Computed properties of Bi2ScSbS3Te3 (Cm)

Bi2ScSbS3Te3 was derived from Bi2Sb2S3Te3 (Cm; itself made from BiSbTe3 by substitution) by replacing 50% of the Sb by Sc in an ordered pattern.

PBE+D3(BJ): plane-wave DFT (VASP), gave the structure
HSE06: hybrid DFT (VASP), at the PBE+D3(BJ) geometry

Computing times, on virtual CPUs of a shared server
Method | k-points | One run
PBE+D3(BJ) (VASP) | 6×4×6 | 4 min on 2 CPUs
r2SCAN+rVV10 (VASP) | 6×4×6 | 7.8 min on 2 CPUs
HSE06 (VASP) | 3×2×3 | 11 min on 2 CPUs
One run is the wall time to compute the 10-atom cell from scratch, at fixed geometry with those k-points, plus any analysis of its bands, orbitals and charges, which differs between methods.

The HSE06 k-mesh misses a band edge, which was reached by a step of 0.35 eV along the PBE+D3(BJ) bands. Spin-orbit coupling is left out of the properties listed below, though the crystal holds Bi and Te. The formation energy's elemental references include the S8 molecule.

data_Bi2ScSbS3Te3
_symmetry_space_group_name_H-M 'Cm'
_symmetry_Int_Tables_number 8
_cell_length_a 19.802
_cell_length_b 4.045
_cell_length_c 7.058
_cell_angle_alpha 90
_cell_angle_beta 98.91
_cell_angle_gamma 90
loop_
_atom_site_label
_atom_site_fract_x
_atom_site_fract_y
_atom_site_fract_z
S1 0.0162 0 0.0188
S2 0.3238 0 0.0873
S3 0.1544 0 0.3876
Sc1 0.5906 0 0.2043
Sb1 0.107 0 0.7139
Te1 0.5025 0 0.4978
Te2 0.8106 0 0.5797
Te3 0.6911 0 0.9346
Bi1 0.9021 0 0.2719
Bi2 0.4018 0 0.804

Band gap (eV): PBE+D3(BJ) gives 0.63, HSE06 gives 0.99
Formation energy (eV/atom): PBE+D3(BJ) gives −0.600
Volume per atom (Å³): PBE+D3(BJ) gives 27.92

In PBE+D3(BJ) the gap is indirect; the valence edge is mainly Te p and S p. Local-orbital optB88-vdW in the program CP2K disagrees on the volume per atom, giving 30.03 Å³.

At 0 K, local-orbital optB88-vdW in the program CP2K finds no imaginary vibration at the zone centre. Its PBE+D3(BJ) energy of mixing from Bi2Sb2S3Te3 and Bi2Sc2S3Te3 in the Cm structure is −16 meV/atom.